Relaxed structures: RuCo5

Films of RuCo5 with (100) faces were cut to different thicknesses. Each has the bulk's composition, and bare surfaces. Indices refer to the conventional cell of the ordered crystal (C2/m). On the cubic axes of the simpler crystal in which Co and Ru aren't told apart, (100) is of the type {111}. The in-plane lattice was held at the bulk's, and all atoms relaxed.

RuCo5 (C2/m), spin-polarized, relaxed in PBEsol (VASP):
{"group": "C2/m", "cell": {"a": 12.927, "b": 2.493, "c": 4.323, "beta": 109.53}, "sites": [["Co", "2b", 0, 0.5, 0], ["Co", "4i", 0.1688, 0, 0.0075], ["Co", "4i", 0.17, 0.5, 0.4997], ["Ru", "2c", 0, 0, 0.5]]}

The (100) surface of RuCo5 (C2/m), 6.1 Å film, spin-polarized, relaxed in PBEsol (VASP):
6
Lattice="2.4928 0 0 0 4.3236 0 0 0 17.1412" pbc="T T F"
Co 0 3.588 6.52
Co 1.246 1.477 6.564
Ru 1.246 0.002 8.571
Co 0 2.164 8.571
Co 0 0.74 10.621
Co 1.246 2.85 10.577

The (100) surface of RuCo5 (C2/m), 12.2 Å film, spin-polarized, relaxed in PBEsol (VASP):
12
Lattice="2.4928 0 0 0 4.3236 0 0 0 23.2314" pbc="T T F"
Co 0 3.598 6.527
Co 1.246 1.48 6.565
Ru 1.246 0.01 8.549
Co 0 2.173 8.531
Co 0 0.74 10.65
Co 1.246 2.861 10.64
Co 1.246 1.427 12.581
Co 0 3.631 12.591
Ru 0 2.158 14.682
Co 1.246 4.319 14.7
Co 0 0.688 16.666
Co 1.246 2.893 16.705

The (100) surface of RuCo5 (C2/m), 18.3 Å film, spin-polarized, relaxed in PBEsol (VASP):
18
Lattice="2.4928 0 0 0 4.3236 0 0 0 29.3217" pbc="T T F"
Co 0 3.594 6.536
Co 1.246 1.475 6.575
Co 0 2.168 8.537
Ru 1.246 0.005 8.56
Co 0 0.739 10.649
Co 1.246 2.861 10.642
Co 1.246 1.427 12.588
Co 0 3.629 12.605
Co 1.246 0.004 14.661
Ru 0 2.166 14.661
Co 0 0.702 16.716
Co 1.246 2.905 16.733
Co 1.246 1.471 18.68
Co 0 3.592 18.673
Ru 1.246 0.002 20.762
Co 0 2.164 20.784
Co 1.246 2.857 22.746
Co 0 0.738 22.785
